Crystal record: AgScS2 (P-4m2)

AgScS2 was derived from CuInS2 (P-4m2) by replacing Cu by Ag, then replacing In by Sc.

r2SCAN: meta-GGA DFT (our DFT code), gave the structure
HSE06: hybrid DFT (VASP), relaxed for itself
PBEsol: plane-wave DFT (our DFT code), relaxed for itself
r2SCAN+SOC: meta-GGA DFT (our DFT code), relaxed for itself

Computing times, on virtual CPUs of a shared Intel Xeon server
Method | k-points | One run
r2SCAN (our DFT code) | 8×8×5 | 2 min on 1 CPU
r2SCAN (VASP) | 8×8×5 | not given
PBEsol (our DFT code) | 8×8×5 | 88 s on 1 CPU
r2SCAN+SOC (our DFT code) | 8×8×5 | 2.7 min on 1 CPU
HSE06 (VASP) | 4×4×3 | not given
CAM-B3LYP (VASP) | 4×4×3 | not given
RPA@r2SCAN (VASP) | n/a | not given
One run is the wall time to compute the 4-atom cell from scratch, at fixed geometry with those k-points, plus any analysis of its bands, orbitals and charges, which differs between methods. Semilocal runs correct the energies, forces and stresses of HSE06 (VASP) and CAM-B3LYP (VASP) for a coarse k-mesh, and a single run's time leaves them out. The RPA's time for a cell covers about twenty starts of its program, on the primitive cell and several k-meshes, which count as one run.

The formation energy's elemental references include the S8 molecule. The HSE06 k-mesh is coarse, which can put its gap about 0.1 eV off.

The crystal is tetragonal, P-4m2 (No. 115), with a = 4.116 Å, c = 5.691 Å. Its sites are S 2g (0, 1/2, 0.265); Ag 1a (0, 0, 0); Sc 1c (1/2, 1/2, 1/2). Sc has 4 S at 2.45 Å; Ag has 4 S at 2.55 Å.

At 0 K, r2SCAN finds no imaginary vibration at the zone centre, though the machine-learned potential MACE-MPA-0+D3(BJ) finds it unstable against strain. The RPA's numerical error is about 5 meV per atom in a crystal with a clear gap and 15 in one without, or at times three times that, so it doesn't resolve smaller differences. In RPA@r2SCAN (VASP), at the r2SCAN geometry, this crystal's formation energy from the elements is −1.286 eV/atom.

Property | r2SCAN | HSE06 | PBEsol | r2SCAN+SOC
Band gap (eV) | 2.00 | 2.81 | 1.63 | 1.96
Formation energy (eV/atom) | −1.314 | −1.271 | −1.116 | −1.313
Volume per atom (Å³) | 24.11 | 24.37 | 23.14 | 24.09
Mean static permittivity | n/a | n/a | 9.9 | n/a
Bulk modulus (GPa) | n/a | n/a | 65 | n/a
Harmonic-mean electron mass (m_e) | 2.549 | 1.137 | 1.538 | 1.495

In r2SCAN the gap is indirect; the valence edge is mainly S p and Ag d; the conduction edge is mainly Sc d. In VASP, r2SCAN gives a harmonic-mean electron mass of 1.467 m_e. CAM-B3LYP typically makes a semiconductor's gap 2.5 eV too wide. The hybrid CAM-B3LYP in the program VASP disagrees on the band gap, giving 5.64 eV.